Mg3Ga2Al (Ibam)

The starting structure is a calculated one from the Alexandria database (agm003422812).

Structure relaxed by r2SCAN in our DFT code. Also run on that structure: TASK (VASP). Relaxed separately: PBEsol (our DFT code) and the machine-learned potential PET-OMat-S.

Computing times, on virtual CPUs of a shared AMD EPYC server
Method | k-points | One run
r2SCAN (our DFT code) | 5×5×5 | 46 s on 1 CPU
r2SCAN (VASP) | 5×5×5 | not given
PBEsol (our DFT code) | 5×5×5 | 26 s on 1 CPU
TASK (VASP) | 5×5×5 | not given
r2SCAN+SOC (our DFT code) | 5×5×5 | 53 s on 2 CPUs
HSE06 (our DFT code) | 5×5×5 | 44 s on 6 CPUs
PET-OMat-S | n/a | under 1 s on 1 CPU
One run is the wall time to compute the 12-atom cell from scratch, at fixed geometry with those k-points, plus any analysis of its bands, orbitals and charges, which differs between methods.

TASK is a meta-GGA for band gaps, whose exchange depends strongly on the kinetic energy density, with LDA correlation. The density of states is a broadened average over interpolated bands, and can be 20% or more from the value at the Fermi level itself.

data_Mg3Ga2Al
_symmetry_space_group_name_H-M 'Ibam'
_symmetry_Int_Tables_number 72
_cell_length_a 5.734
_cell_length_b 14.072
_cell_length_c 5.834
_cell_angle_alpha 90
_cell_angle_beta 90
_cell_angle_gamma 90
loop_
_atom_site_label
_atom_site_fract_x
_atom_site_fract_y
_atom_site_fract_z
Mg1 0 0 0.25
Mg2 0.2427 0.1776 0
Al1 0 0.5 0.25
Ga1 0.233 0.3718 0

Property | Method and value
Formation energy (eV/atom) | r2SCAN gives −0.109, PBEsol gives −0.106, PET-OMat-S gives −0.099
Volume per atom (Å³) | r2SCAN gives 19.61, PBEsol gives 19.58, PET-OMat-S gives 20.25
Bulk modulus (GPa) | PBEsol gives 52, PET-OMat-S gives 49
Density of states within 0.4 eV of E_F (states/eV per atom) | r2SCAN gives 0.30, PBEsol gives 0.32, TASK gives 0.25
Highest phonon at Γ (cm⁻¹) | PBEsol gives 339, PET-OMat-S gives 315

It has no band gap in r2SCAN. It has none in HSE06 either.

At 0 K, PBEsol finds no imaginary vibration at the zone centre.